Relaxed structures: Pb3Zn4Te7

In Pb3Zn4Te7, every Te atom was replaced by S or Se. Each began in the structure of Pb3Zn4Te7, and the atoms and the lattice relaxed within its symmetry.

Pb3Zn4Te7 (Cm), unstable to distortion according to a learned potential, relaxed in PBE0:
{"group": "Cm", "cell": {"a": 14.807, "b": 4.436, "c": 15.145, "beta": 90.52}, "sites": [["Pb", "2a", 0.0129, 0.5, 0.5104], ["Pb", "2a", 0.2127, 0, 0.3448], ["Pb", "2a", 0.3641, 0, 0.9321], ["Te", "2a", 0.0059, 0, 0.3677], ["Te", "2a", 0.1272, 0.5, 0.7117], ["Te", "2a", 0.1567, 0, 0.9643], ["Te", "2a", 0.2407, 0.5, 0.21], ["Te", "2a", 0.3178, 0, 0.5585], ["Te", "2a", 0.4035, 0.5, 0.8005], ["Te", "2a", 0.47, 0, 0.127], ["Zn", "2a", 0.0864, 0, 0.7975], ["Zn", "2a", 0.133, 0.5, 0.0611], ["Zn", "2a", 0.2959, 0.5, 0.6567], ["Zn", "2a", 0.423, 0.5, 0.2077]]}

Pb3Zn4S7 (Cm), unstable to distortion according to a learned potential, relaxed in PBEsol:
{"group": "Cm", "cell": {"a": 13.01, "b": 3.91, "c": 13.374, "beta": 91.23}, "sites": [["Pb", "2a", 0.0119, 0.5, 0.5144], ["Pb", "2a", 0.2146, 0, 0.3417], ["Pb", "2a", 0.3632, 0, 0.932], ["S", "2a", 0.0012, 0, 0.3662], ["S", "2a", 0.1307, 0.5, 0.7182], ["S", "2a", 0.1499, 0, 0.9654], ["S", "2a", 0.2442, 0.5, 0.203], ["S", "2a", 0.3141, 0, 0.5618], ["S", "2a", 0.4065, 0.5, 0.7967], ["S", "2a", 0.4732, 0, 0.1294], ["Zn", "2a", 0.0874, 0, 0.7979], ["Zn", "2a", 0.1324, 0.5, 0.0601], ["Zn", "2a", 0.2947, 0.5, 0.6578], ["Zn", "2a", 0.426, 0.5, 0.2054]]}

Pb3Zn4S7 (Cm), unstable to distortion according to a learned potential, relaxed in r2SCAN:
{"group": "Cm", "cell": {"a": 13.111, "b": 3.934, "c": 13.51, "beta": 90.64}, "sites": [["Pb", "2a", 0.0122, 0.5, 0.5129], ["Pb", "2a", 0.2133, 0, 0.3395], ["Pb", "2a", 0.3632, 0, 0.9317], ["S", "2a", 0.1317, 0.5, 0.7194], ["S", "2a", 0.1496, 0, 0.9653], ["S", "2a", 0.2434, 0.5, 0.2023], ["S", "2a", 0.3169, 0, 0.5635], ["S", "2a", 0.4064, 0.5, 0.7974], ["S", "2a", 0.4731, 0, 0.1303], ["S", "2a", 0.4998, 0.5, 0.3657], ["Zn", "2a", 0.0876, 0, 0.7979], ["Zn", "2a", 0.1314, 0.5, 0.0598], ["Zn", "2a", 0.2955, 0.5, 0.6589], ["Zn", "2a", 0.4259, 0.5, 0.2053]]}

Pb3Zn4S7 (Cm), unstable to distortion according to a learned potential, relaxed in PBE0:
{"group": "Cm", "cell": {"a": 13.234, "b": 3.96, "c": 13.5, "beta": 90.47}, "sites": [["Pb", "2a", 0.0102, 0.5, 0.5121], ["Pb", "2a", 0.2121, 0, 0.3395], ["Pb", "2a", 0.3628, 0, 0.9309], ["S", "2a", 0.0012, 0, 0.3661], ["S", "2a", 0.1319, 0.5, 0.7187], ["S", "2a", 0.1512, 0, 0.9656], ["S", "2a", 0.2431, 0.5, 0.2042], ["S", "2a", 0.3179, 0, 0.5629], ["S", "2a", 0.4067, 0.5, 0.7983], ["S", "2a", 0.4724, 0, 0.1295], ["Zn", "2a", 0.088, 0, 0.7976], ["Zn", "2a", 0.1312, 0.5, 0.0602], ["Zn", "2a", 0.2955, 0.5, 0.659], ["Zn", "2a", 0.4259, 0.5, 0.2053]]}

Pb3Zn4Se7 (Cm), unstable to distortion according to a learned potential, relaxed in PBEsol:
{"group": "Cm", "cell": {"a": 13.562, "b": 4.099, "c": 14.019, "beta": 91.16}, "sites": [["Pb", "2a", 0.0121, 0.5, 0.5136], ["Pb", "2a", 0.216, 0, 0.3435], ["Pb", "2a", 0.3646, 0, 0.9321], ["Se", "2a", 0.0043, 0, 0.3675], ["Se", "2a", 0.1272, 0.5, 0.7146], ["Se", "2a", 0.1532, 0, 0.9649], ["Se", "2a", 0.2432, 0.5, 0.2059], ["Se", "2a", 0.3127, 0, 0.5596], ["Se", "2a", 0.4045, 0.5, 0.7978], ["Se", "2a", 0.4717, 0, 0.1282], ["Zn", "2a", 0.0871, 0, 0.798], ["Zn", "2a", 0.1333, 0.5, 0.0605], ["Zn", "2a", 0.2942, 0.5, 0.6568], ["Zn", "2a", 0.4258, 0.5, 0.2071]]}

Pb3Zn4Se7 (Cm), unstable to distortion according to a learned potential, relaxed in r2SCAN:
{"group": "Cm", "cell": {"a": 13.682, "b": 4.121, "c": 14.145, "beta": 90.65}, "sites": [["Pb", "2a", 0.0125, 0.5, 0.5124], ["Pb", "2a", 0.2143, 0, 0.3416], ["Pb", "2a", 0.3642, 0, 0.9319], ["Se", "2a", 0.0029, 0, 0.3668], ["Se", "2a", 0.1285, 0.5, 0.7159], ["Se", "2a", 0.1526, 0, 0.9648], ["Se", "2a", 0.2428, 0.5, 0.2051], ["Se", "2a", 0.3155, 0, 0.5612], ["Se", "2a", 0.4047, 0.5, 0.7984], ["Se", "2a", 0.4717, 0, 0.1289], ["Zn", "2a", 0.0872, 0, 0.798], ["Zn", "2a", 0.1324, 0.5, 0.0603], ["Zn", "2a", 0.2951, 0.5, 0.658], ["Zn", "2a", 0.4257, 0.5, 0.2067]]}

Pb3Zn4Se7 (Cm), unstable to distortion according to a learned potential, relaxed in PBE0:
{"group": "Cm", "cell": {"a": 13.826, "b": 4.144, "c": 14.125, "beta": 90.57}, "sites": [["Pb", "2a", 0.0101, 0.5, 0.512], ["Pb", "2a", 0.2133, 0, 0.3416], ["Pb", "2a", 0.3635, 0, 0.9312], ["Se", "2a", 0.0044, 0, 0.3672], ["Se", "2a", 0.1288, 0.5, 0.7151], ["Se", "2a", 0.1539, 0, 0.9651], ["Se", "2a", 0.243, 0.5, 0.2066], ["Se", "2a", 0.316, 0, 0.5606], ["Se", "2a", 0.4053, 0.5, 0.7992], ["Se", "2a", 0.4714, 0, 0.128], ["Zn", "2a", 0.0876, 0, 0.7977], ["Zn", "2a", 0.1322, 0.5, 0.0607], ["Zn", "2a", 0.295, 0.5, 0.6582], ["Zn", "2a", 0.4257, 0.5, 0.2066]]}
